Relaxed structures: ZrRuSi

In ZrRuSi, every Ru atom was replaced by Zn, Mo, W or Re. Each began in the structure of ZrRuSi, and the atoms and the lattice relaxed within its symmetry.

ZrZnSi (P-62m), relaxed in PBEsol (GPAW):
{"group": "P-62m", "cell": {"a": 6.71, "c": 3.722}, "sites": [["Si", "1b", 0, 0, 0.5], ["Si", "2c", "1/3", "2/3", 0], ["Zn", "3f", 0, 0.2605, 0], ["Zr", "3g", 0, 0.6075, 0.5]]}

ZrWSi (P-62m), relaxed in r2SCAN (VASP):
{"group": "P-62m", "cell": {"a": 7.043, "c": 3.512}, "sites": [["Si", "1b", 0, 0, 0.5], ["Si", "2c", "1/3", "2/3", 0], ["W", "3f", 0, 0.2555, 0], ["Zr", "3g", 0, 0.5999, 0.5]]}

ZrWSi (P-62m), relaxed in PBEsol (GPAW):
{"group": "P-62m", "cell": {"a": 7.01, "c": 3.477}, "sites": [["Si", "1b", 0, 0, 0.5], ["Si", "2c", "1/3", "2/3", 0], ["W", "3f", 0, 0.2563, 0], ["Zr", "3g", 0, 0.599, 0.5]]}

ZrReSi (P-62m), relaxed in r2SCAN (VASP):
{"group": "P-62m", "cell": {"a": 6.974, "c": 3.425}, "sites": [["Re", "3f", 0, 0.2542, 0], ["Si", "1b", 0, 0, 0.5], ["Si", "2c", "1/3", "2/3", 0], ["Zr", "3g", 0, 0.5961, 0.5]]}

ZrMoSi (P-62m), held on the lattice of ZrRuSi, relaxed in r2SCAN (VASP):
{"group": "P-62m", "cell": {"a": 6.68, "c": 3.697}, "sites": [["Mo", "3f", 0, 0.2513, 0], ["Si", "1b", 0, 0, 0.5], ["Si", "2c", "1/3", "2/3", 0], ["Zr", "3g", 0, 0.5899, 0.5]]}

ZrMoSi (P-62m), held on the lattice of ZrRuSi, relaxed in PBEsol (GPAW):
{"group": "P-62m", "cell": {"a": 6.638, "c": 3.675}, "sites": [["Mo", "3f", 0, 0.2512, 0], ["Si", "1b", 0, 0, 0.5], ["Si", "2c", "1/3", "2/3", 0], ["Zr", "3g", 0, 0.589, 0.5]]}
